Relaxed structures: TaVO5

In TaVO5, a fraction x of the Ta atoms was replaced by Nb. Every composition used one cell of 14 atoms with 2 of these sites, and the atoms and the lattice relaxed.

TaVO5 (Pmc21), relaxed in PBE (VASP):
{"group": "Pmc2_1", "cell": {"a": 3.463, "b": 5.519, "c": 11.821}, "sites": [["O", "2a", 0, 0.0019, 0.3786], ["O", "2a", 0, 0.4539, 0.1114], ["O", "2b", 0.5, 0.1536, 0.7381], ["O", "2b", 0.5, 0.2276, 0.5006], ["O", "2b", 0.5, 0.339, 0.2765], ["Ta", "2b", 0.5, 0.4028, 0.6374], ["V", "2b", 0.5, 0.0949, 0.3574]]}

TaNbV2O10 (Pm), relaxed in PBE (VASP):
{"group": "Pm", "cell": {"a": 5.506, "b": 3.453, "c": 11.866, "beta": 90.05}, "sites": [["Nb", "1b", 0.8508, 0.5, 0.1355], ["O", "1a", 0.2463, 0, 0.3788], ["O", "1a", 0.2504, 0, 0.8793], ["O", "1a", 0.7045, 0, 0.113], ["O", "1a", 0.798, 0, 0.6112], ["O", "1b", 0.0222, 0.5, 0.9999], ["O", "1b", 0.0954, 0.5, 0.2361], ["O", "1b", 0.4045, 0.5, 0.7383], ["O", "1b", 0.4755, 0.5, 0.5016], ["O", "1b", 0.5869, 0.5, 0.2786], ["O", "1b", 0.9122, 0.5, 0.7763], ["Ta", "1b", 0.6529, 0.5, 0.6368], ["V", "1b", 0.157, 0.5, 0.8566], ["V", "1b", 0.3434, 0.5, 0.3581]]}
